Relaxed structures: Ba3SrNb2O9

In Ba3SrNb2O9, one Nb atom in 4 was replaced by Cu or Pt. All runs used one cell of 30 atoms, in which the atoms and the lattice relaxed.

Cu substituting for Nb in Ba3SrNb2O9 (P-3m1), 1 in 4, relaxed in r2SCAN (VASP):
30
Lattice="5.9095 0 0 -2.9547 5.1178 0 0 0 15.009" pbc="T T T"
Ba 0 0 0.07
O 2.955 0.014 0.054
O 1.489 2.552 0.054
O 4.42 2.552 0.054
Nb 2.955 1.706 1.309
O 1.571 0.907 2.346
O 4.339 0.907 2.346
O 2.955 3.304 2.346
Ba 0 3.412 2.541
Sr 0 0 3.851
Ba 2.955 1.706 5.134
O 0 1.909 5.206
O -1.301 4.163 5.206
O 1.301 4.163 5.206
Cu 0 3.412 6.281
Ba 0 0 7.4
O -1.449 2.575 7.411
O 1.449 2.575 7.411
O 0 5.085 7.411
Nb 2.955 1.706 8.638
Ba 0 3.412 9.627
O 1.575 0.909 9.663
O 4.335 0.909 9.663
O 2.955 3.299 9.663
Sr 0 0 11.239
Ba 2.955 1.706 12.784
O 0 1.805 12.798
O -1.391 4.215 12.798
O 1.391 4.215 12.798
Nb 0 3.412 13.808

Cu substituting for Nb in Ba3SrNb2O9 (P-3m1), 1 in 4, relaxed in PBEsol (VASP):
30
Lattice="5.8576 0 0 -2.9288 5.0728 0 0 0 15" pbc="T T T"
Ba 0 0 0.082
O 2.929 0.015 0.066
O 1.477 2.529 0.066
O 4.38 2.529 0.066
Nb 2.929 1.691 1.318
O 1.544 0.892 2.348
O 4.313 0.892 2.348
O 2.929 3.29 2.348
Ba 0 3.382 2.548
Sr 0 0 3.857
Ba 2.929 1.691 5.139
O 0 1.884 5.193
O -1.298 4.131 5.193
O 1.298 4.131 5.193
Cu 0 3.382 6.268
Ba 0 0 7.385
O -1.439 2.551 7.394
O 1.439 2.551 7.394
O 0 5.044 7.394
Nb 2.929 1.691 8.611
O 1.547 0.893 9.633
O 4.311 0.893 9.633
O 2.929 3.287 9.633
Ba 0 3.382 9.564
Sr 0 0 11.231
Ba 2.929 1.691 12.84
O 0 1.771 12.815
O -1.395 4.187 12.815
O 1.395 4.187 12.815
Nb 0 3.382 13.812

Pt substituting for Nb in Ba3SrNb2O9 (P-3m1), 1 in 4, spin-polarized, relaxed in r2SCAN (VASP):
30
Lattice="5.9458 0 0 -2.9729 5.1492 0 0 0 15.1448" pbc="T T T"
Ba 0 0 0.03
O 2.973 0.005 0.017
O 1.491 2.572 0.017
O 4.455 2.572 0.017
Nb 2.973 1.716 1.29
O 1.582 0.913 2.299
O 4.364 0.913 2.299
O 2.973 3.322 2.299
Ba 0 3.433 2.401
Sr 0 0 3.827
Ba 2.973 1.716 5.221
O 0 1.85 5.278
O -1.371 4.224 5.278
O 1.371 4.224 5.278
Pt 0 3.433 6.389
Ba 0 0 7.504
O 2.973 0.004 7.533
O 1.49 2.572 7.533
O 4.456 2.572 7.533
Nb 2.973 1.716 8.801
O 1.585 0.915 9.8
O 4.361 0.915 9.8
O 2.973 3.319 9.8
Ba 0 3.433 9.813
Sr 0 0 11.356
Ba 2.973 1.716 12.899
O 0 1.827 12.89
O -1.391 4.236 12.89
O 1.391 4.236 12.89
Nb 0 3.433 13.903

Pt substituting for Nb in Ba3SrNb2O9 (P-3m1), 1 in 4, spin-polarized, relaxed in PBEsol (VASP):
30
Lattice="5.8887 0 0 -2.9443 5.0997 0 0 0 15.1855" pbc="T T T"
Ba 0 0 0.036
O 2.944 0.004 0.026
O 1.476 2.548 0.026
O 4.413 2.548 0.026
Nb 2.944 1.7 1.303
O 1.551 0.895 2.296
O 4.338 0.895 2.296
O 2.944 3.309 2.296
Ba 0 3.4 2.349
Sr 0 0 3.847
Ba 2.944 1.7 5.267
O 0 1.82 5.304
O -1.368 4.19 5.304
O 1.368 4.19 5.304
Pt 0 3.4 6.407
Ba 0 0 7.523
O 2.944 0.003 7.546
O 1.475 2.548 7.546
O 4.414 2.548 7.546
Nb 2.944 1.7 8.811
O 1.554 0.897 9.801
O 4.335 0.897 9.801
O 2.944 3.305 9.801
Ba 0 3.4 9.771
Sr 0 0 11.384
O 0 1.788 12.95
O -1.396 4.206 12.95
O 1.396 4.206 12.95
Ba 2.944 1.7 13.004
Nb 0 3.4 13.945
